Relaxed structures: RbLiTlSb

In RbLiTlSb, every Rb atom was replaced by Na or K. Each began in the structure of RbLiTlSb, and the atoms and the lattice relaxed within its symmetry.

RbLiTlSb (R3m), relaxed in PBEsol (VASP):
{"group": "R3m", "cell": {"a": 4.734, "c": 20.409}, "sites": [["Li", "3a", 0, 0, 0.2022], ["Rb", "3a", 0, 0, 0.0022], ["Sb", "3a", 0, 0, 0.5415], ["Tl", "3a", 0, 0, 0.7929]]}

RbLiTlSb (R3m), relaxed in WC (GPAW):
{"group": "R3m", "cell": {"a": 4.739, "c": 20.376}, "sites": [["Li", "3a", 0, 0, 0.7977], ["Rb", "3a", 0, 0, 0.9975], ["Sb", "3a", 0, 0, 0.4589], ["Tl", "3a", 0, 0, 0.207]]}

RbLiTlSb (R3m), relaxed in r2SCAN-L (VASP):
{"group": "R3m", "cell": {"a": 4.758, "c": 20.893}, "sites": [["Li", "3a", 0, 0, 0.7971], ["Rb", "3a", 0, 0, 0.9998], ["Sb", "3a", 0, 0, 0.4568], ["Tl", "3a", 0, 0, 0.2074]]}

RbLiTlSb (R3m), relaxed in AM05 (SIESTA):
{"group": "R3m", "cell": {"a": 4.798, "c": 20.591}, "sites": [["Li", "3a", 0, 0, 0.2023], ["Rb", "3a", 0, 0, 0.0003], ["Sb", "3a", 0, 0, 0.5427], ["Tl", "3a", 0, 0, 0.7936]]}

NaLiTlSb (R3m), relaxed in PBEsol (VASP) (doubtful: it relaxed to a cell whose proportions differ from the given one's by over 8%):
{"group": "R3m", "cell": {"a": 4.719, "c": 16.92}, "sites": [["Li", "3a", 0, 0, 0.2122], ["Na", "3a", 0, 0, 0.9935], ["Sb", "3a", 0, 0, 0.5527], ["Tl", "3a", 0, 0, 0.7805]]}

NaLiTlSb (R3m), relaxed in WC (GPAW) (doubtful: it relaxed to a cell whose proportions differ from the given one's by over 8%):
{"group": "R3m", "cell": {"a": 4.726, "c": 16.822}, "sites": [["Li", "3a", 0, 0, 0.2113], ["Na", "3a", 0, 0, 0.9946], ["Sb", "3a", 0, 0, 0.5527], ["Tl", "3a", 0, 0, 0.7803]]}

NaLiTlSb (R3m), relaxed in AM05 (SIESTA) (doubtful: it relaxed to a cell whose proportions differ from the given one's by over 8%):
{"group": "R3m", "cell": {"a": 4.781, "c": 17.064}, "sites": [["Li", "3a", 0, 0, 0.7862], ["Na", "3a", 0, 0, 0.0098], ["Sb", "3a", 0, 0, 0.446], ["Tl", "3a", 0, 0, 0.2191]]}

KLiTlSb (R3m), relaxed in WC (GPAW):
{"group": "R3m", "cell": {"a": 4.711, "c": 19.593}, "sites": [["K", "3a", 0, 0, 0.0008], ["Li", "3a", 0, 0, 0.204], ["Sb", "3a", 0, 0, 0.5434], ["Tl", "3a", 0, 0, 0.7907]]}

KLiTlSb (R3m), relaxed in r2SCAN-L (VASP):
{"group": "R3m", "cell": {"a": 4.742, "c": 19.938}, "sites": [["K", "3a", 0, 0, 0.9972], ["Li", "3a", 0, 0, 0.2098], ["Sb", "3a", 0, 0, 0.5436], ["Tl", "3a", 0, 0, 0.7883]]}

KLiTlSb (R3m), relaxed in AM05 (SIESTA):
{"group": "R3m", "cell": {"a": 4.77, "c": 19.799}, "sites": [["K", "3a", 0, 0, 0.9981], ["Li", "3a", 0, 0, 0.2043], ["Sb", "3a", 0, 0, 0.5451], ["Tl", "3a", 0, 0, 0.7913]]}

KLiTlSb (R3m), held on the lattice of RbLiTlSb, relaxed in r2SCAN (VASP):
{"group": "R3m", "cell": {"a": 4.773, "c": 20.813}, "sites": [["K", "3a", 0, 0, 0.0034], ["Li", "3a", 0, 0, 0.7948], ["Sb", "3a", 0, 0, 0.4561], ["Tl", "3a", 0, 0, 0.2069]]}

KLiTlSb (R3m), held on the lattice of RbLiTlSb, relaxed in PBEsol (VASP):
{"group": "R3m", "cell": {"a": 4.735, "c": 20.396}, "sites": [["K", "3a", 0, 0, 0.998], ["Li", "3a", 0, 0, 0.2038], ["Sb", "3a", 0, 0, 0.5439], ["Tl", "3a", 0, 0, 0.7932]]}

KLiTlSb (R3m), held on the lattice of RbLiTlSb, relaxed in WC (GPAW):
{"group": "R3m", "cell": {"a": 4.741, "c": 20.355}, "sites": [["K", "3a", 0, 0, 0.9985], ["Li", "3a", 0, 0, 0.2034], ["Sb", "3a", 0, 0, 0.5436], ["Tl", "3a", 0, 0, 0.7934]]}

KLiTlSb (R3m), held on the lattice of RbLiTlSb, relaxed in r2SCAN-L (VASP):
{"group": "R3m", "cell": {"a": 4.758, "c": 20.763}, "sites": [["K", "3a", 0, 0, 0.9961], ["Li", "3a", 0, 0, 0.2044], ["Sb", "3a", 0, 0, 0.5457], ["Tl", "3a", 0, 0, 0.7927]]}

KLiTlSb (R3m), held on the lattice of RbLiTlSb, relaxed in AM05 (SIESTA):
{"group": "R3m", "cell": {"a": 4.8, "c": 20.572}, "sites": [["K", "3a", 0, 0, 0.0048], ["Li", "3a", 0, 0, 0.7961], ["Sb", "3a", 0, 0, 0.4544], ["Tl", "3a", 0, 0, 0.2058]]}
